Trigonal TiVSeTe3 from first principles

This crystal was modelled from TiMoSeTe3 (P3m1; itself made from MoTe2 by substitution) by replacing Mo by Zr, then replacing Zr by V.

Method
The geometry is from r2SCAN+rVV10 (our DFT code, 500 eV cutoff) under symmetry constraints. Single-point runs followed with the hybrid HSE06 (our DFT code) and SOGGA (VASP). Values from rVV10 (our DFT code) follow a separate relaxation.

Computing times, on virtual CPUs of a shared AMD EPYC server
Method | k-points | One run
r2SCAN+rVV10 (our DFT code) | 11×11×3 | 2.3 min on 1 CPU
r2SCAN+rVV10 (VASP) | 11×11×3 | not given
rVV10 (our DFT code) | 11×11×3 | 96 s on 1 CPU
SOGGA (VASP) | 11×11×3 | not given
r2SCAN (VASP) | 11×11×3 | not given
HSE06 (our DFT code) | 10×10×3 | 1.8 min on 12 CPUs
HISS (our DFT code) | 6×6×2 | 2.5 min on 2 CPUs
PBEsol+DMFT (w2dynamics) | 10×10×2 | not given
One run is the wall time to compute the 6-atom cell from scratch, at fixed geometry with those k-points, plus any analysis of its bands, orbitals and charges, which differs between methods. DMFT's k-points and times are for primitive cells, which can have fewer atoms, and one run covers its bands and all the iterations of its loop.

r2SCAN+rVV10 tends to overstate a metal's moments. HSE06 tends to make a metal's bands too wide and its moments too large, so a GGA is often nearer to measurement. SOGGA is a GGA for solids, which keeps the gradient expansion to second order. The density of states is a broadened average over interpolated bands, and can be 20% or more from the value at the Fermi level itself. Bulk TiVSeTe3 was computed with parallel spins. At its relaxed geometry under rVV10, the lower of two antiparallel starts ends within 15 meV per magnetic atom, so the true order is left open. That test may not hold for r2SCAN+rVV10, which finds much larger moments.

Structure
The crystal is trigonal, P3m1 (No. 156), with a = 3.625 Å, c = 13.492 Å. Its sites are Ti 1b (1/3, 2/3, 0.2555); Se 1b (1/3, 2/3, 0.6298); V 1c (2/3, 1/3, 0.7359); Te 1c (2/3, 1/3, 0.1225), 1c (2/3, 1/3, 0.3885), 1b (1/3, 2/3, 0.8678).

Properties
Property | Method and value
Formation energy (eV/atom) | r2SCAN+rVV10 gives −0.643, rVV10 gives −0.458
Spin moment per atom (μB) | r2SCAN+rVV10 gives 0.17, HSE06 gives 0.18, rVV10 gives 0.16, SOGGA gives 0.15
Volume per atom (Å³) | r2SCAN+rVV10 gives 25.59, rVV10 gives 26.19
Density of states at E_F (states/eV per atom) | r2SCAN+rVV10 gives 0.31, HSE06 gives 0.17, rVV10 gives 0.49, SOGGA gives 0.57

It has no band gap in r2SCAN+rVV10, and the states at the Fermi level are mainly V d and Ti d. It has none in HSE06 either. LDA in the program GPAW disagrees on the volume per atom, giving 22.88 Å³. Dynamical mean-field theory (PBEsol+DMFT in w2dynamics; U = 3.7 eV and J = 0.57 eV on Ti d; U = 4.9 eV and J = 0.64 eV on V d; a static U of 3 eV on Se p and 2 eV on Te p) describes the paramagnet at 600 K. Such results depend on U and J, and some true Mott insulators stay metals. The paramagnet is a metal whose quasiparticles are damped, so its mass enhancement is rough. It has a mass enhancement of 1.8 and unscreened d moments of up to 0.8 μB.